Relaxed structures: ZrMoSi

Films of ZrMoSi with (010) faces were cut to different thicknesses. Each has the bulk's composition, and bare surfaces. The in-plane lattice was held at the bulk's, and all atoms relaxed.

ZrMoSi (Pnma), relaxed in r2SCAN+SOC:
{"group": "Pnma", "cell": {"a": 6.985, "b": 3.524, "c": 8.219}, "sites": [["Mo", "4c", 0.1308, 0.25, 0.4392], ["Si", "4c", 0.2434, 0.75, 0.6371], ["Zr", "4c", 0.0435, 0.25, 0.8322]]}

The (010) surface of ZrMoSi (Pnma), 3.5 Å film, relaxed in r2SCAN:
12
Lattice="8.2195 0 0 0 6.986 0 0 0 14.7456" pbc="T T F"
Si 1.053 1.609 6.41
Si 3.057 5.102 6.41
Mo 3.612 0.56 6.544
Mo 0.497 4.053 6.544
Zr 6.779 0.47 6.731
Zr 5.55 3.963 6.731
Zr 2.669 3.023 8.015
Zr 1.44 6.516 8.015
Mo 7.722 2.933 8.202
Mo 4.607 6.426 8.202
Si 5.163 1.884 8.336
Si 7.167 5.377 8.336

The (010) surface of ZrMoSi (Pnma), 3.5 Å film, relaxed in PBEsol:
12
Lattice="8.1717 0 0 0 6.9424 0 0 0 14.7456" pbc="T T F"
Si 1.069 1.608 6.406
Si 3.017 5.079 6.406
Mo 3.597 0.569 6.545
Mo 0.489 4.041 6.545
Zr 6.756 0.46 6.732
Zr 5.502 3.931 6.732
Zr 2.67 3.012 8.013
Zr 1.416 6.483 8.013
Mo 7.683 2.902 8.2
Mo 4.575 6.373 8.2
Si 5.154 1.863 8.339
Si 7.103 5.334 8.339

The (010) surface of ZrMoSi (Pnma), 3.5 Å film, relaxed in r2SCAN+SOC:
12
Lattice="8.2185 0 0 0 6.985 0 0 0 14.7456" pbc="T T F"
Si 1.052 1.61 6.411
Si 3.057 5.102 6.411
Mo 3.612 0.561 6.544
Mo 0.498 4.054 6.544
Zr 6.779 0.469 6.73
Zr 5.549 3.962 6.73
Zr 2.669 3.023 8.016
Zr 1.44 6.516 8.016
Mo 7.721 2.931 8.202
Mo 4.607 6.424 8.202
Si 5.162 1.883 8.335
Si 7.166 5.375 8.335

The (010) surface of ZrMoSi (Pnma), 5.2 Å film, relaxed in r2SCAN:
18
Lattice="8.2195 0 0 0 6.986 0 0 0 16.4912" pbc="T T F"
Si 1.209 1.793 6.343
Si 2.901 5.286 6.343
Zr 6.802 0.446 6.59
Zr 5.528 3.939 6.59
Mo 3.538 0.703 6.664
Mo 0.571 4.196 6.664
Si 5.142 1.822 8.246
Mo 7.704 2.525 8.246
Zr 2.699 3.254 8.246
Si 7.187 5.315 8.246
Mo 4.626 6.018 8.246
Zr 1.411 6.747 8.246
Mo 3.538 0.703 9.827
Mo 0.571 4.196 9.827
Zr 6.802 0.446 9.902
Zr 5.528 3.939 9.902
Si 1.209 1.793 10.148
Si 2.901 5.286 10.148

The (010) surface of ZrMoSi (Pnma), 5.2 Å film, relaxed in PBEsol:
18
Lattice="8.1717 0 0 0 6.9424 0 0 0 16.4912" pbc="T T F"
Si 1.215 1.781 6.354
Si 2.871 5.252 6.354
Zr 6.765 0.439 6.599
Zr 5.493 3.911 6.599
Mo 3.529 0.705 6.685
Mo 0.557 4.177 6.685
Si 5.129 1.815 8.246
Mo 7.665 2.495 8.246
Zr 2.698 3.237 8.246
Si 7.129 5.287 8.246
Mo 4.592 5.966 8.246
Zr 1.388 6.708 8.246
Mo 3.529 0.705 9.806
Mo 0.557 4.177 9.806
Zr 6.765 0.439 9.892
Zr 5.493 3.911 9.892
Si 1.215 1.781 10.137
Si 2.871 5.252 10.137

The (010) surface of ZrMoSi (Pnma), 5.2 Å film, relaxed in r2SCAN+SOC:
18
Lattice="8.2185 0 0 0 6.985 0 0 0 16.4912" pbc="T T F"
Si 1.207 1.793 6.343
Si 2.902 5.286 6.343
Zr 6.801 0.444 6.589
Zr 5.527 3.937 6.589
Mo 3.537 0.704 6.663
Mo 0.572 4.197 6.663
Si 5.142 1.82 8.246
Mo 7.703 2.525 8.246
Zr 2.699 3.253 8.246
Si 7.185 5.313 8.246
Mo 4.625 6.017 8.246
Zr 1.41 6.746 8.246
Mo 3.537 0.704 9.828
Mo 0.572 4.197 9.828
Zr 6.801 0.444 9.902
Zr 5.527 3.937 9.902
Si 1.207 1.793 10.148
Si 2.902 5.286 10.148

The (010) surface of ZrMoSi (Pnma), 7.0 Å film, relaxed in r2SCAN:
24
Lattice="8.2195 0 0 0 6.986 0 0 0 18.2368" pbc="T T F"
Si 1.146 1.771 6.356
Si 2.964 5.264 6.356
Zr 6.832 0.437 6.576
Zr 5.497 3.93 6.576
Mo 3.553 0.691 6.652
Mo 0.557 4.184 6.652
Si 5.197 1.776 8.205
Mo 7.704 2.559 8.235
Zr 2.709 3.191 8.182
Si 7.133 5.269 8.205
Mo 4.626 6.052 8.235
Zr 1.4 6.684 8.182
Mo 3.594 0.934 10.002
Si 1.087 1.717 10.031
Mo 0.516 4.427 10.002
Si 3.023 5.21 10.031
Zr 6.819 0.302 10.055
Zr 5.51 3.795 10.055
Mo 7.663 2.802 11.585
Mo 4.667 6.295 11.585
Zr 2.722 3.056 11.661
Zr 1.388 6.549 11.661
Si 5.256 1.722 11.881
Si 7.073 5.215 11.881

The (010) surface of ZrMoSi (Pnma), 7.0 Å film, relaxed in PBEsol:
24
Lattice="8.1717 0 0 0 6.9424 0 0 0 18.2368" pbc="T T F"
Si 1.148 1.761 6.378
Si 2.938 5.232 6.378
Zr 6.794 0.422 6.591
Zr 5.464 3.893 6.591
Mo 3.54 0.701 6.674
Mo 0.546 4.172 6.674
Si 5.18 1.763 8.219
Mo 7.66 2.542 8.244
Zr 2.703 3.171 8.19
Si 7.078 5.234 8.219
Mo 4.597 6.014 8.244
Zr 1.382 6.642 8.19
Zr 6.789 0.301 10.047
Mo 3.575 0.929 9.993
Si 1.094 1.708 10.017
Zr 5.468 3.772 10.047
Mo 0.511 4.4 9.993
Si 2.992 5.18 10.017
Mo 7.625 2.77 11.563
Zr 2.708 3.05 11.646
Mo 4.632 6.241 11.563
Zr 1.378 6.521 11.646
Si 5.233 1.71 11.859
Si 7.024 5.181 11.859

The (010) surface of ZrMoSi (Pnma), 7.0 Å film, relaxed in r2SCAN+SOC:
24
Lattice="8.2185 0 0 0 6.985 0 0 0 18.2368" pbc="T T F"
Si 1.146 1.771 6.356
Si 2.964 5.264 6.356
Zr 6.831 0.435 6.576
Zr 5.497 3.928 6.576
Mo 3.552 0.692 6.651
Mo 0.557 4.185 6.651
Si 5.196 1.774 8.206
Mo 7.703 2.559 8.234
Zr 2.709 3.191 8.182
Si 7.131 5.267 8.206
Mo 4.625 6.051 8.234
Zr 1.4 6.683 8.182
Mo 3.594 0.934 10.003
Si 1.087 1.718 10.031
Mo 0.516 4.426 10.003
Si 3.022 5.211 10.031
Zr 6.819 0.302 10.055
Zr 5.509 3.794 10.055
Mo 7.662 2.8 11.586
Mo 4.666 6.293 11.586
Zr 2.722 3.057 11.661
Zr 1.387 6.55 11.661
Si 5.255 1.721 11.881
Si 7.073 5.214 11.881
